Relaxed structures: Tl2O2ClBr

In Tl2O2ClBr, a fraction x of the Br atoms was replaced by I. Every composition used one cell of 12 atoms with 2 of these sites, and the atoms and the lattice relaxed.

Tl2O2ClBr (Pmm2), relaxed in r2SCAN+D3(BJ) (our DFT code):
{"group": "Pmm2", "cell": {"a": 3.736, "b": 4.188, "c": 8.479}, "sites": [["Br", "1b", 0, 0.5, 0.485], ["Cl", "1c", 0.5, 0, 0.7815], ["O", "1b", 0, 0.5, 0.0823], ["O", "1c", 0.5, 0, 0.1641], ["Tl", "1a", 0, 0, 0.9983], ["Tl", "1d", 0.5, 0.5, 0.2505]]}

Tl2O2ClBr (Pmm2), relaxed in LDA (CP2K):
{"group": "Pmm2", "cell": {"a": 3.724, "b": 4.182, "c": 8.16}, "sites": [["Br", "1b", 0, 0.5, 0.499], ["Cl", "1c", 0.5, 0, 0.7679], ["O", "1b", 0, 0.5, 0.084], ["O", "1c", 0.5, 0, 0.1624], ["Tl", "1a", 0, 0, 0.992], ["Tl", "1d", 0.5, 0.5, 0.2566]]}

Tl4O4Cl2IBr (Fmm2), relaxed in rVV10 (our DFT code):
{"group": "Fmm2", "cell": {"a": 7.734, "b": 8.479, "c": 17.267}, "sites": [["Br", "4a", 0, 0, 0.0059], ["Cl", "8b", 0.25, 0.25, 0.3612], ["I", "4a", 0, 0, 0.4968], ["O", "4a", 0, 0, 0.2085], ["O", "4a", 0, 0, 0.7091], ["O", "8b", 0.25, 0.25, 0.1706], ["Tl", "8c", 0, 0.2492, 0.7525], ["Tl", "8d", 0.2485, 0, 0.1246]]}

Tl4O4Cl2IBr (Fmm2), relaxed in LDA (CP2K):
{"group": "Fmm2", "cell": {"a": 7.537, "b": 8.331, "c": 16.858}, "sites": [["Br", "4a", 0, 0, 0.0062], ["Cl", "8b", 0.25, 0.25, 0.3613], ["I", "4a", 0, 0, 0.4964], ["O", "4a", 0, 0, 0.2075], ["O", "4a", 0, 0, 0.7079], ["O", "8b", 0.25, 0.25, 0.1716], ["Tl", "8c", 0, 0.2493, 0.7527], ["Tl", "8d", 0.2486, 0, 0.1245]]}

Tl2O2ClI (Pmm2), relaxed in rVV10 (our DFT code):
{"group": "Pmm2", "cell": {"a": 3.924, "b": 4.226, "c": 8.781}, "sites": [["Cl", "1a", 0, 0, 0.7825], ["I", "1d", 0.5, 0.5, 0.5006], ["O", "1a", 0, 0, 0.1541], ["O", "1d", 0.5, 0.5, 0.0825], ["Tl", "1b", 0, 0.5, 0.2467], ["Tl", "1c", 0.5, 0, 0.9955]]}

Tl2O2ClI (Pmm2), relaxed in LDA (CP2K):
{"group": "Pmm2", "cell": {"a": 3.823, "b": 4.152, "c": 8.572}, "sites": [["Cl", "1c", 0.5, 0, 0.7824], ["I", "1b", 0, 0.5, 0.5008], ["O", "1b", 0, 0.5, 0.0847], ["O", "1c", 0.5, 0, 0.1521], ["Tl", "1a", 0, 0, 0.9952], ["Tl", "1d", 0.5, 0.5, 0.2467]]}
